FeNbS2Te2 (P-6m2)

The starting structure is that of WTe2 (P6_3/mmc), with half of the Te replaced by S and W replaced by equal parts of Fe and Nb in one ordered arrangement.

Structure relaxed by rev-vdW-DF2 in the program VASP. Also run on that structure: SCAN (GPAW). Relaxed separately: LDA (GPAW).

Computing times, on virtual CPUs of a shared server
Method | k-points | One run
rev-vdW-DF2 (VASP) | 14×14×3 | not given
LDA (GPAW) | 14×14×3 | 16 min on 4 CPUs
SCAN (GPAW) | 14×14×3 | 5.7 min on 6 CPUs
One run is the wall time to compute the 6-atom cell from scratch, at fixed geometry with those k-points, plus any analysis of its bands, orbitals and charges, which differs between methods.

A machine-learned potential finds that this structure, once disturbed, distorts and gains at least 51 meV per atom. The density of states is a broadened average over interpolated bands, and can be 20% or more from the value at the Fermi level itself. The formation energy's elemental references include the S8 molecule. The spins were started parallel, and another order may lie lower.

The crystal is hexagonal (P-6m2). Its primitive cell in extended XYZ format, in Å:
6
Lattice="3.4066 0 0 -1.7033 2.9502 0 0 0 12.4953" pbc="T T T"
S 0 0 7.497
S 0 0 4.998
Fe 0 1.967 6.248
Nb 0 0 0
Te 0 1.967 10.519
Te 0 1.967 1.976

Formation energy (eV/atom): rev-vdW-DF2 gives −0.329
Spin moment per atom (μB): rev-vdW-DF2 gives 0.25, SCAN gives 0.47, LDA gives 0.14
Volume per atom (Å³): rev-vdW-DF2 gives 20.93
Density of states at E_F (states/eV per atom): rev-vdW-DF2 gives 1.10, SCAN gives 0.62, LDA gives 1.02

It has no band gap in rev-vdW-DF2, and the states at the Fermi level are mainly Fe d, Nb d and Te p.